Tetragonal Ga2SSe2 from first principles

The starting structure is a calculated one from the Alexandria database (agm002183661).

Method
VASP relaxed the cell in HSE06, with PBE PAW potentials (S, Ga_d, Se), a 450 eV cutoff, Gaussian smearing of 0.02 eV, 25% exact exchange screened at 0.2 1/Å, and energies, forces and stresses corrected to twice the k-points along each axis by r2SCAN's change. A copy was also relaxed with r2SCAN (VASP) and the machine-learned potential PET-OMat-S.

Computing times, on virtual CPUs of a shared AMD EPYC server
Method | k-points | One run
HSE06 (VASP) | 2×2×2 | 11 min on 2 CPUs
r2SCAN (VASP) | 5×5×5 | 4.7 min on 2 CPUs
r2SCAN+rVV10 (VASP) | 5×5×5 | 6.2 min on 2 CPUs
MN12-L (VASP) | 5×5×5 | 21 min on 4 CPUs
RS-DDH (VASP) | 3×3×3 | 4.1 min on 12 CPUs
HSE06+BSE (VASP) | 5×5×5 | 50 min on 16 CPUs
PET-OMat-S | n/a | under 1 s on 1 CPU
One run is the wall time to compute the 10-atom cell from scratch, at fixed geometry with those k-points, plus any analysis of its bands, orbitals and charges, which differs between methods. One run of RS-DDH (VASP) leaves out the run for its permittivity. Semilocal runs correct the energies, forces and stresses of HSE06 (VASP) for a coarse k-mesh, and a single run's time leaves them out. The time of a method with +BSE in its name includes its semilocal bands and screening, but not the run whose gap it borrows.

The formation energy's elemental references include the S8 molecule. Optical values are for the mean permittivity over polarisations, from direct transitions, broadened by 0.1 eV or more, and lack excitons, local fields and phonons. They have a k-mesh of their own (8×8×8), which can leave them a few per cent off. For HSE06 they come from its own bands, often on a coarser mesh. The onset of absorption is not the band gap. In tests on known crystals, it was typically 23% too low in PBEsol and 8% too low in r2SCAN, but 9% too high with the hybrid HSE06. In tests on transparent crystals, the index at 589 nm was typically 11% too high in PBEsol and 6% too high in r2SCAN, and 3 or 4% off with the hybrid HSE06. The HSE06 k-mesh is coarse, which can put its gap about 0.1 eV off.

Structure
The crystal is tetragonal (I41md). Its primitive cell in extended XYZ format, in Å:
10
Lattice="-3.5051 3.5051 5.669 3.5051 -3.5051 5.669 3.5051 3.5051 -5.669" pbc="T T T"
S 0 0 7.249
S 3.505 0 4.415
Ga 0 1.665 0
Ga -1.665 3.505 2.835
Ga 0 5.345 0
Ga 1.665 3.505 2.835
Se 0 1.724 2.422
Se -1.724 3.505 5.256
Se 0 5.286 2.422
Se 1.724 3.505 5.256

Properties
Property | HSE06 | r2SCAN | PET-OMat-S
Band gap (eV) | 2.83 | 2.31 | n/a
Formation energy (eV/atom) | −0.709 | −0.707 | −0.597
Volume per atom (Å³) | 27.86 | 27.61 | 28.82
Onset of strong absorption (10 per μm), in eV | 3.92 | 3.42 | n/a
Reflectance at 589 nm (%) | 16.5 | 19.6 | n/a

In HSE06 the gap is direct; the valence edge is mainly Se p; the conduction edge is mainly Ga s and Se s. LDA in the program ABINIT disagrees on the band gap, giving 1.56 eV.

Stability
At 0 K, PET-OMat-S finds no imaginary vibration in a supercell of 80 atoms.